Relaxed structures: CrPd4Au3

In CrPd4Au3, the spins of the Cr atoms were started parallel, alternating in sign from one plane of Cr to the next, or absent. Indices refer to the conventional cell of the ordered crystal (I4/mmm). On the tetragonal axes of the simpler crystal in which Cr and Au aren't told apart, (001) is of the type {001}, (110) is of the type {100} and (101) is of the type {221}. The atoms, the lattice and the sizes of the moments relaxed in each state.

CrPd4Au3 (I4/mmm), spins ferromagnetic, relaxed in PBEsol (VASP):
{"group": "I4/mmm", "cell": {"a": 3.984, "c": 15.392}, "sites": [["Au", "2b", 0, 0, 0.5], ["Au", "4e", 0, 0, 0.2507], ["Cr", "2a", 0, 0, 0], ["Pd", "8g", 0, 0.5, 0.1204]]}

CrPd4Au3 (I4/mmm), spins ferromagnetic, relaxed in r2SCAN-L (VASP):
{"group": "I4/mmm", "cell": {"a": 4.069, "c": 15.62}, "sites": [["Au", "2b", 0, 0, 0.5], ["Au", "4e", 0, 0, 0.251], ["Cr", "2a", 0, 0, 0], ["Pd", "8g", 0, 0.5, 0.1205]]}

CrPd4Au3 (I4/mmm), spins alternating (001) planes, relaxed in PBEsol (VASP):
{"group": "I4/mmm", "cell": {"a": 3.972, "c": 15.483}, "sites": [["Au", "2b", 0, 0, 0.5], ["Au", "4e", 0, 0, 0.2507], ["Cr", "2a", 0, 0, 0], ["Pd", "8g", 0, 0.5, 0.1204]]}

CrPd4Au3 (started in I4/mmm), spins alternating (110) planes, relaxed in PBEsol (VASP):
{"group": "Fmmm", "cell": {"a": 5.596, "b": 5.62, "c": 15.538}, "sites": [["Au", "4b", 0, 0, 0.5], ["Au", "8i", 0, 0, 0.2509], ["Cr", "4a", 0, 0, 0], ["Pd", "16j", 0.25, 0.25, 0.1204]]}

CrPd4Au3 (started in I4/mmm), spins alternating (101) planes, relaxed in PBEsol (VASP):
{"group": "C2/m", "cell": {"a": 15.922, "b": 3.981, "c": 3.983, "beta": 104.48}, "sites": [["Au", "2d", 0, 0.5, 0.5], ["Au", "4i", 0.2489, 0.5, 0.7489], ["Cr", "2a", 0, 0, 0], ["Pd", "4i", 0.1203, 0.5, 0.1207], ["Pd", "4i", 0.1204, 0, 0.621]]}

CrPd4Au3 (I4/mmm), no spin, relaxed in PBEsol (VASP):
{"group": "I4/mmm", "cell": {"a": 3.933, "c": 15.55}, "sites": [["Au", "2b", 0, 0, 0.5], ["Au", "4e", 0, 0, 0.2517], ["Cr", "2a", 0, 0, 0], ["Pd", "8g", 0, 0.5, 0.1179]]}

CrPd4Au3 (I4/mmm), no spin, relaxed in r2SCAN-L (VASP):
{"group": "I4/mmm", "cell": {"a": 3.999, "c": 15.819}, "sites": [["Au", "2b", 0, 0, 0.5], ["Au", "4e", 0, 0, 0.252], ["Cr", "2a", 0, 0, 0], ["Pd", "8g", 0, 0.5, 0.1171]]}
